Relaxed structures: Hf2ZrC3

One point defect at a time was put into Hf2ZrC3: Zr vacancy; C interstitial. The perfect cell has 24 atoms. Its lattice was held, and the atoms relaxed.

A neutral Zr vacancy in Hf2ZrC3 (P-3m1), 24-atom cell, relaxed in r2SCAN:
{"group": "P-3m1", "cell": {"a": 6.597, "c": 8.078}, "sites": [["C", "1b", 0, 0, 0.5], ["C", "2d", "1/3", "2/3", 0.8332], ["C", "3f", 0, 0.5, 0.5], ["C", "6i", 0.1732, 0.3463, 0.1789], ["Hf", "2d", "1/3", "2/3", 0.3396], ["Hf", "6i", 0.1638, 0.3277, 0.6713], ["Zr", "3e", 0, 0.5, 0]]}

A neutral C interstitial in Hf2ZrC3 (P-3m1), 24-atom cell, relaxed in r2SCAN:
25
Lattice="6.5966 0 0 -3.2983 5.7128 0 0 0 8.0777" pbc="T T T"
Zr 1.708 2.762 0.047
Zr 4.889 2.762 0.047
Zr 3.298 5.628 0.099
Zr 0 5.408 0.215
C 0 1.839 1.401
C -1.691 4.672 1.441
C 1.691 4.672 1.441
C 3.298 1.845 1.539
Hf 1.632 0.883 2.722
Hf 4.964 0.883 2.722
Hf 3.298 3.765 2.714
Hf 0 3.732 2.76
C -1.592 2.823 4.065
C 1.592 2.823 4.065
C 0 5.669 4.054
C 3.298 5.677 4.116
Hf 3.298 1.942 5.125
Hf 0 1.909 5.368
Hf -1.649 4.721 5.41
Hf 1.649 4.721 5.41
C 3.298 3.913 6.707
C 1.911 0.908 6.75
C 4.685 0.908 6.75
C 0 3.708 6.774
C 3.298 1.407 7.112

A neutral C interstitial in Hf2ZrC3 (P-3m1), 24-atom cell, relaxed in PBEsol:
25
Lattice="6.5449 0 0 -3.2724 5.668 0 0 0 8.0138" pbc="T T T"
Zr 1.683 2.752 0.054
Zr 4.862 2.752 0.054
Zr 3.272 5.589 0.091
Zr 0 5.374 0.218
C 0 1.827 1.388
C -1.68 4.634 1.426
C 1.68 4.634 1.426
C 3.272 1.823 1.506
Hf 1.617 0.875 2.7
Hf 4.928 0.875 2.7
Hf 0 3.704 2.736
Hf 3.272 3.734 2.696
C -1.579 2.798 4.026
C 1.579 2.798 4.026
C 0 5.62 4.022
C 3.272 5.627 4.079
Hf 3.272 1.925 5.083
Hf 0 1.882 5.334
Hf -1.632 4.678 5.367
Hf 1.632 4.678 5.367
C 1.899 0.908 6.702
C 4.646 0.908 6.702
C 0 3.683 6.721
C 3.272 3.856 6.658
C 3.272 1.418 7.069
